Relaxed structures: V2MnFe

Films of V2MnFe with (110) faces were cut to different thicknesses. Each has the bulk's composition, and bare surfaces. The in-plane lattice was held at the bulk's, and all atoms relaxed.

The (110) surface of V2MnFe (P4/mmm), 4.0 Å film, spin-polarized, relaxed in PBEsol (Quantum ESPRESSO):
8
Lattice="5.6487 0 0 0 4.0147 0 0 0 15.0067" pbc="T T F"
V 1.399 2.007 6.511
V 4.25 2.007 6.511
Mn 0 0 6.655
Fe 2.824 0 6.687
Fe 2.824 2.007 8.32
Mn 0 2.007 8.352
V 1.399 0 8.496
V 4.25 0 8.496

The (110) surface of V2MnFe (P4/mmm), 8.0 Å film, spin-polarized, relaxed in PBEsol (Quantum ESPRESSO):
16
Lattice="5.6487 0 0 0 4.0147 0 0 0 19.0202" pbc="T T F"
V 1.388 2.007 6.465
V 4.261 2.007 6.465
Mn 0 0 6.645
Fe 2.824 0 6.706
V 1.398 0 8.479
V 4.251 0 8.479
Mn 0 2.007 8.49
Fe 2.824 2.007 8.516
Mn 0 0 10.531
Fe 2.824 0 10.505
V 1.398 2.007 10.541
V 4.251 2.007 10.541
Fe 2.824 2.007 12.314
Mn 0 2.007 12.375
V 1.388 0 12.555
V 4.261 0 12.555
